Crystal record: Fe2SiSn2 (Cmce)

The starting structure is that of V2GaSn2 (Cmce), with V replaced by Fe, and Ga replaced by Si.

Method
VASP relaxed the atoms and the lattice in PBE, with PBE PAW potentials (Si, Fe_pv, Sn_d), a 520 eV cutoff, Gaussian smearing of 0.1 eV and 5×5×4 k-points along the computed cell's own vectors. The spins are collinear and spin–orbit coupling is left out, so no moment has an orbital part. An atom's moment is the part within a sphere round it, so the atoms' moments needn't add up to the cell's. In a test, such moments on V to Ni lay typically 0.2 to 0.4 μB from measured ordered moments. In a test, a search of spin orders like the one below ended with antiparallel spins for three in four known antiferromagnets, and with parallel ones for seven in eight ferromagnets.

Computing times, on virtual CPUs of a shared Intel Xeon server
Method | k-points | Work | Runs | Total CPU time
PBE (VASP) | 5×5×4 | 1 cell of 20 atoms, relaxed | 6 | 9.7 h
A total includes any relaxation, mostly from another method's geometry, and further runs for band edges, spin states, other properties or references, whose cells and meshes can differ.

The PBE formation energy is against the pure elements, each relaxed by the same method, and has no fitted corrections. In a test on known compounds, such values lay typically 0.05 eV per atom from measured enthalpies, and over 0.18 in one case of ten.

Structure
The crystal is orthorhombic, Cmce (No. 64), with a = 5.520 Å, b = 17.881 Å, c = 6.592 Å. These and the sites are of the conventional cell, and the computed one has 20 atoms.

Element | Site | Position | Spin moment in PBE (μB)
Si | 8e | 1/4, 0.0253, 1/4 | −0.02
Fe | 8f | 0, 0.4355, 0.4661 | 1.66
Fe | 8e | 1/4, 0.1639, 1/4 | 1.96
Sn | 8f | 0, 0.2823, 0.4240 | −0.07
Sn | 8f | 0, 0.3939, 0.0698 | −0.04

Results
Property | Method and value
Net spin moment of the 20-atom cell | PBE gives 13.73 μB
Formation energy | PBE gives 0.089 eV/atom
Volume | PBE gives 16.27 Å³ per atom

In PBE the state given has parallel spins, and no gap or one of under 0.1 eV. Its spins started with sizes of 3 μB on Fe. The crystal was first relaxed from a start with parallel spins, and two other patterns of signs were then tried at that geometry. The first state is the one given. The nearest other had antiparallel spins that don't cancel, with a net moment of 6.37 μB for this cell, and lay within 1 meV per atom of Fe of it, above or below. So small a difference leaves the true order open. The relaxation kept the symmetry of the atoms and their starting spins. Any distortions of under 0.02 Å were then averaged out.

As the formation energy is positive, the crystal is unstable against its elements in this method.